Computed properties of Hg4SnS3Te2 (R3m)

This crystal was modelled from Cd4SnS3Te2 (R3m; itself made from SnGe4SeTe4 by substitution) by replacing Cd by Hg.

Method
We optimised the atoms and lattice with plane-wave r2SCAN+rVV10 in VASP, keeping the symmetry.

Computing times, on virtual CPUs of a shared Intel Xeon server
Method | k-points | One run
r2SCAN+rVV10 (VASP) | 9×9×9 | 4.5 min on 16 CPUs
One run is the wall time to compute the 10-atom cell from scratch, at fixed geometry with those k-points, plus any analysis of its bands, orbitals and charges, which differs between methods.

A machine-learned potential finds that this structure, once disturbed, distorts and gains at least 45 meV per atom. The formation energy's elemental references include the S8 molecule. The density of states is a broadened average over interpolated bands, and can be 20% or more from the value at the Fermi level itself.

Structure
The crystal is trigonal (R3m). Its primitive cell in fractional coordinates:
a, b, c = 4.091, 4.091, 16.821 Å; α, β, γ = 96.99°, 96.99°, 60°
S 0.1023 0.1023 0.3068
S 0.497 0.497 0.4911
S 0.3011 0.3011 0.9034
Hg 0.8031 0.8031 0.4093
Hg 0.1959 0.1959 0.5876
Hg 0.602 0.602 0.806
Hg 0.9953 0.9953 0.9859
Sn 0.4058 0.4058 0.2174
Te 0.899 0.899 0.697
Te 0.702 0.702 0.1059

Properties
Formation energy (eV/atom): r2SCAN+rVV10 gives −0.146
Volume per atom (Å³): r2SCAN+rVV10 gives 24.14
Density of states at E_F (states/eV per atom): r2SCAN+rVV10 gives 0.31

It has no band gap in r2SCAN+rVV10.